Relaxed structures: Y8GaGe3Te4

One point defect at a time was put into Y8GaGe3Te4: Ga-on-Ge antisite; Ge-on-Te antisite (site 1 of 2); Ge-on-Te antisite (site 2 of 2). The perfect cell has 32 atoms. Its lattice was held, and the atoms relaxed.

A neutral Ga-on-Ge antisite in Y8GaGe3Te4 (R-3m), 32-atom cell, relaxed in r2SCAN:
{"group": "C2/m", "cell": {"a": 14.654, "b": 8.46, "c": 15.134, "beta": 108.83}, "sites": [["Ga", "2a", 0, 0, 0], ["Ga", "2c", 0, 0, 0.5], ["Ga", "2d", 0, 0.5, 0.5], ["Ge", "2b", 0, 0.5, 0], ["Ge", "4e", 0.25, 0.25, 0], ["Ge", "4f", 0.25, 0.25, 0.5], ["Te", "4i", 0.2492, 0.5, 0.249], ["Te", "4i", 0.2493, 0, 0.2489], ["Te", "8j", 0.0002, 0.2504, 0.7506], ["Y", "4i", 0.1304, 0.5, 0.8921], ["Y", "4i", 0.1306, 0.5, 0.3886], ["Y", "4i", 0.1307, 0, 0.8887], ["Y", "4i", 0.131, 0, 0.3879], ["Y", "8j", 0.1206, 0.2522, 0.111], ["Y", "8j", 0.1231, 0.251, 0.6149]]}

A neutral Ga-on-Ge antisite in Y8GaGe3Te4 (R-3m), 32-atom cell, relaxed in PBEsol:
{"group": "C2/m", "cell": {"a": 14.419, "b": 8.325, "c": 14.911, "beta": 108.8}, "sites": [["Ga", "2a", 0, 0, 0], ["Ga", "2c", 0, 0, 0.5], ["Ga", "2d", 0, 0.5, 0.5], ["Ge", "2b", 0, 0.5, 0], ["Ge", "4e", 0.25, 0.25, 0], ["Ge", "4f", 0.25, 0.25, 0.5], ["Te", "4i", 0.2494, 0, 0.2487], ["Te", "4i", 0.2494, 0.5, 0.2493], ["Te", "8j", 0.0001, 0.2503, 0.7507], ["Y", "4i", 0.1298, 0.5, 0.8905], ["Y", "4i", 0.1302, 0.5, 0.3868], ["Y", "4i", 0.1307, 0, 0.3861], ["Y", "4i", 0.1307, 0, 0.8869], ["Y", "8j", 0.1215, 0.253, 0.1129], ["Y", "8j", 0.1236, 0.251, 0.6166]]}

A neutral Ge-on-Te antisite (site 1 of 2) in Y8GaGe3Te4 (R-3m), 32-atom cell, relaxed in r2SCAN:
{"group": "R-3m", "cell": {"a": 8.46, "c": 42.973}, "sites": [["Ga", "6c", 0, 0, 0.2526], ["Ge", "3a", 0, 0, 0], ["Ge", "18h", 0.0002, 0.5001, 0.2502], ["Te", "3b", 0, 0, 0.5], ["Te", "9d", 0, 0.5, 0.5], ["Te", "9e", 0, 0.5, 0], ["Y", "6c", 0, 0, 0.119], ["Y", "6c", 0, 0, 0.3803], ["Y", "18h", 0.0029, 0.5015, 0.1203], ["Y", "18h", 0.0194, 0.5097, 0.6238]]}

A neutral Ge-on-Te antisite (site 1 of 2) in Y8GaGe3Te4 (R-3m), 32-atom cell, relaxed in PBEsol:
{"group": "R-3m", "cell": {"a": 8.325, "c": 42.346}, "sites": [["Ga", "6c", 0, 0, 0.2528], ["Ge", "3a", 0, 0, 0], ["Ge", "18h", 0, 0.5, 0.2502], ["Te", "3b", 0, 0, 0.5], ["Te", "9d", 0, 0.5, 0.5], ["Te", "9e", 0, 0.5, 0], ["Y", "6c", 0, 0, 0.1197], ["Y", "6c", 0, 0, 0.3797], ["Y", "18h", 0.0034, 0.5017, 0.1209], ["Y", "18h", 0.0183, 0.5092, 0.6241]]}

A neutral Ge-on-Te antisite (site 2 of 2) in Y8GaGe3Te4 (R-3m), 32-atom cell, relaxed in r2SCAN:
{"group": "C2/m", "cell": {"a": 14.654, "b": 8.46, "c": 15.134, "beta": 108.83}, "sites": [["Ga", "4i", 0.249, 0.5, 0.7486], ["Ge", "2d", 0, 0.5, 0.5], ["Ge", "4i", 0.2479, 0, 0.7435], ["Ge", "8j", 0.0005, 0.2497, 0.2505], ["Te", "2a", 0, 0, 0], ["Te", "2b", 0, 0.5, 0], ["Te", "2c", 0, 0, 0.5], ["Te", "4e", 0.25, 0.25, 0], ["Te", "4f", 0.25, 0.25, 0.5], ["Y", "4i", 0.1156, 0.5, 0.3672], ["Y", "4i", 0.1182, 0.5, 0.8608], ["Y", "4i", 0.1191, 0, 0.3627], ["Y", "4i", 0.1199, 0, 0.8567], ["Y", "8j", 0.1223, 0.2566, 0.6294], ["Y", "8j", 0.1293, 0.2536, 0.1396]]}

A neutral Ge-on-Te antisite (site 2 of 2) in Y8GaGe3Te4 (R-3m), 32-atom cell, relaxed in PBEsol:
{"group": "C2/m", "cell": {"a": 14.419, "b": 8.325, "c": 14.911, "beta": 108.8}, "sites": [["Ga", "4i", 0.2492, 0, 0.2487], ["Ge", "2a", 0, 0, 0], ["Ge", "4i", 0.2479, 0.5, 0.2433], ["Ge", "8j", 0.0003, 0.25, 0.7505], ["Te", "2b", 0, 0.5, 0], ["Te", "2c", 0, 0, 0.5], ["Te", "2d", 0, 0.5, 0.5], ["Te", "4e", 0.25, 0.25, 0], ["Te", "4f", 0.25, 0.25, 0.5], ["Y", "4i", 0.1167, 0, 0.8681], ["Y", "4i", 0.1187, 0, 0.3627], ["Y", "4i", 0.1193, 0.5, 0.8645], ["Y", "4i", 0.1204, 0.5, 0.3588], ["Y", "8j", 0.1226, 0.2446, 0.1287], ["Y", "8j", 0.1285, 0.2463, 0.6375]]}
